NiCu3Ag3Zn (Amm2)

This crystal was built from NiCu6Zn (P4/mmm) by replacing 50% of the Cu by Ag in an ordered pattern.

The geometry is from r2SCAN (VASP, 500 eV cutoff) under symmetry constraints. Single-point runs followed with the hybrid HSE06 (VASP). Values from PBEsol (VASP) and the machine-learned potential MACE-MPA-0 follow a separate relaxation.

Computing times, on virtual CPUs of a shared Intel Xeon server
Method | k-points | One run
r2SCAN (VASP) | 7×7×10 | not given
r2SCAN (GPAW) | 7×7×10 | 4.5 min on 8 CPUs
PBEsol (VASP) | 7×7×10 | not given
mBEEF (VASP) | 7×7×10 | not given
HSE06 (VASP) | 6×6×8 | not given
MACE-MPA-0 | n/a | under 1 s on 1 CPU
One run is the wall time to compute the 8-atom cell from scratch, at fixed geometry with those k-points, plus any analysis of its bands, orbitals and charges, which differs between methods. HSE06 (VASP) takes its exact exchange from every second k-point along each axis.

The properties listed below are for a state with no moment on Ni. HSE06 tends to make a metal's bands too wide and its moments too large, so a GGA is often nearer to measurement. The density of states is a broadened average over interpolated bands, and can be 20% or more from the value at the Fermi level itself.

data_NiCu3Ag3Zn
_symmetry_space_group_name_H-M 'Amm2'
_symmetry_Int_Tables_number 38
_cell_length_a 3.634
_cell_length_b 7.817
_cell_length_c 7.778
_cell_angle_alpha 90
_cell_angle_beta 90
_cell_angle_gamma 90
loop_
_atom_site_label
_atom_site_fract_x
_atom_site_fract_y
_atom_site_fract_z
Ni1 0 0 0.0175
Cu1 0 0.2362 0.2495
Ag1 0.5 0.2482 0.0007
Ag2 0.5 0 0.7531
Cu2 0.5 0 0.2442
Zn1 0 0 0.4848

At 0 K, MACE-MPA-0 finds no imaginary vibration in a supercell of 64 atoms. In r2SCAN it is unstable against its elements.

Method | Formation energy (eV/atom) | Volume per atom (Å³) | Bulk modulus (GPa) | Density of states within 0.4 eV of E_F (states/eV per atom)
r2SCAN | 0.099 | 13.81 | n/a | 0.34
HSE06 | n/a | n/a | n/a | 0.22
PBEsol | 0.069 | 13.50 | n/a | 0.37
MACE-MPA-0 | 0.087 | 14.43 | 104 | n/a

It has no band gap in r2SCAN. It has none in HSE06 either.